Relaxed structures: HfS2

A uniaxial stress strained HfS2 along [1-100]. Positive strain is tensile. The atoms and the rest of the lattice relaxed, so that the only stress is the imposed one.

HfS2 (P-3m1), +1.2% uniaxial strain along [1-100], relaxed in r2SCAN+D3(BJ) (VASP):
{"group": "C2/m", "cell": {"a": 6.345, "b": 3.612, "c": 5.852, "beta": 90.22}, "sites": [["Hf", "2a", 0, 0, 0], ["S", "4i", 0.1668, 0.5, 0.7564]]}

HfS2 (P-3m1), +1.2% uniaxial strain along [1-100], relaxed in rev-vdW-DF2 (VASP):
{"group": "C2/m", "cell": {"a": 6.333, "b": 3.606, "c": 5.813, "beta": 90.18}, "sites": [["Hf", "2a", 0, 0, 0], ["S", "4i", 0.167, 0.5, 0.7513]]}

HfS2 (P-3m1), +1.2% uniaxial strain along [1-100], relaxed in r2SCAN+rVV10 (VASP):
{"group": "C2/m", "cell": {"a": 6.352, "b": 3.616, "c": 5.857, "beta": 90.21}, "sites": [["Hf", "2a", 0, 0, 0], ["S", "4i", 0.1668, 0.5, 0.7563]]}

HfS2 (P-3m1), +2.4% uniaxial strain along [1-100], relaxed in r2SCAN+D3(BJ) (VASP):
{"group": "C2/m", "cell": {"a": 6.42, "b": 3.605, "c": 5.838, "beta": 90.37}, "sites": [["Hf", "2a", 0, 0, 0], ["S", "4i", 0.167, 0.5, 0.7573]]}

HfS2 (P-3m1), +2.4% uniaxial strain along [1-100], relaxed in rev-vdW-DF2 (VASP):
{"group": "C2/m", "cell": {"a": 6.409, "b": 3.599, "c": 5.798, "beta": 90.43}, "sites": [["Hf", "2a", 0, 0, 0], ["S", "4i", 0.1669, 0.5, 0.7521]]}

HfS2 (P-3m1), +2.4% uniaxial strain along [1-100], relaxed in r2SCAN+rVV10 (VASP):
{"group": "C2/m", "cell": {"a": 6.427, "b": 3.61, "c": 5.841, "beta": 90.39}, "sites": [["Hf", "2a", 0, 0, 0], ["S", "4i", 0.1669, 0.5, 0.7571]]}

HfS2 (P-3m1), +3.6% uniaxial strain along [1-100], relaxed in r2SCAN+D3(BJ) (VASP):
{"group": "C2/m", "cell": {"a": 6.495, "b": 3.599, "c": 5.823, "beta": 90.51}, "sites": [["Hf", "2a", 0, 0, 0], ["S", "4i", 0.1672, 0.5, 0.7581]]}

HfS2 (P-3m1), +3.6% uniaxial strain along [1-100], relaxed in rev-vdW-DF2 (VASP):
{"group": "C2/m", "cell": {"a": 6.484, "b": 3.593, "c": 5.783, "beta": 90.54}, "sites": [["Hf", "2a", 0, 0, 0], ["S", "4i", 0.1673, 0.5, 0.753]]}

HfS2 (P-3m1), +3.6% uniaxial strain along [1-100], relaxed in r2SCAN+rVV10 (VASP):
{"group": "C2/m", "cell": {"a": 6.503, "b": 3.603, "c": 5.825, "beta": 90.52}, "sites": [["Hf", "2a", 0, 0, 0], ["S", "4i", 0.1672, 0.5, 0.7578]]}

HfS2 (P-3m1), +3.6% uniaxial strain along [1-100], other dimensions held, relaxed in r2SCAN+D3(BJ) (VASP):
{"group": "C2/m", "cell": {"a": 6.495, "b": 3.62, "c": 5.864, "beta": 90.0}, "sites": [["Hf", "2a", 0, 0, 0], ["S", "4i", 0.1687, 0.5, 0.7604]]}

HfS2 (P-3m1), +3.6% uniaxial strain along [1-100], other dimensions held, relaxed in rev-vdW-DF2 (VASP):
{"group": "C2/m", "cell": {"a": 6.484, "b": 3.613, "c": 5.825, "beta": 90.0}, "sites": [["Hf", "2a", 0, 0, 0], ["S", "4i", 0.1689, 0.5, 0.7554]]}

HfS2 (P-3m1), +3.6% uniaxial strain along [1-100], other dimensions held, relaxed in r2SCAN+rVV10 (VASP):
{"group": "C2/m", "cell": {"a": 6.503, "b": 3.624, "c": 5.871, "beta": 90.0}, "sites": [["Hf", "2a", 0, 0, 0], ["S", "4i", 0.1687, 0.5, 0.7603]]}
